Monoclinic Ni4TeS3 from first principles

This crystal was modelled from BeTe (R-3m) by replacing 75% of the Te by S in an ordered pattern, then replacing Be by Ni.

We optimised the atoms and lattice with plane-wave r2SCAN+rVV10 in our DFT code, keeping the symmetry. For comparison we relaxed it with rVV10 (our DFT code).

Computing times, on virtual CPUs of a shared AMD EPYC server
Method | k-points | One run
r2SCAN+rVV10 (our DFT code) | 10×6×6 | 2.5 min on 1 CPU
rVV10 (our DFT code) | 10×6×6 | 2 min on 1 CPU
r2SCAN (our DFT code) | 10×6×6 | 1.8 min on 1 CPU
OFR2 (VASP) | 10×6×6 | not given
HSE06 (our DFT code) | 6×3×3 | 2 min on 1 CPU
PBEsol+DMFT (w2dynamics) | 10×6×6 | not given
One run is the wall time to compute the 8-atom cell from scratch, at fixed geometry with those k-points, plus any analysis of its bands, orbitals and charges, which differs between methods. DMFT's k-points and times are for primitive cells, which can have fewer atoms, and one run covers its bands and all the iterations of its loop.

The properties listed below are for a state with no moment on Ni. The formation energy's elemental references include the S8 molecule. The density of states is a broadened average over interpolated bands, and can be 20% or more from the value at the Fermi level itself.

The crystal is monoclinic (Pm). Its primitive cell in extended XYZ format, in Å:
8
Lattice="3.6275 0 0 0 6.2601 -0.0266 0 -2.1167 6.0196" pbc="T T T"
Ni 0 0.108 2.314
Ni 1.814 3.008 2.331
Ni 1.814 1 3.816
Ni 0 4.172 3.775
S 0 -0.023 4.499
S 1.814 3.135 4.491
S 1.814 1.003 1.568
Te 0 4.17 1.178

Formation energy (eV/atom): r2SCAN+rVV10 gives −0.387, rVV10 gives −0.355
Volume per atom (Å³): r2SCAN+rVV10 gives 17.06, rVV10 gives 17.97
Bulk modulus (GPa): rVV10 gives 45
Density of states at E_F (states/eV per atom): r2SCAN+rVV10 gives 0.69, rVV10 gives 0.80
Shear modulus (GPa): rVV10 gives 19
Highest phonon at Γ (cm⁻¹): r2SCAN+rVV10 gives 364, rVV10 gives 334

It has no band gap in r2SCAN+rVV10, and the states at the Fermi level are mainly Ni d and S p. Dynamical mean-field theory (PBEsol+DMFT in w2dynamics; U = 8.5 eV and J = 0.93 eV on Ni d; a static U of 3 eV on S p and 2 eV on Te p) describes the paramagnet at 600 K. Such results depend on U and J, and some true Mott insulators stay metals. The paramagnet is a Fermi liquid. It has a mass enhancement of 1.3 and no large unscreened d moment.

At 0 K, r2SCAN+rVV10 finds no imaginary vibration at the zone centre.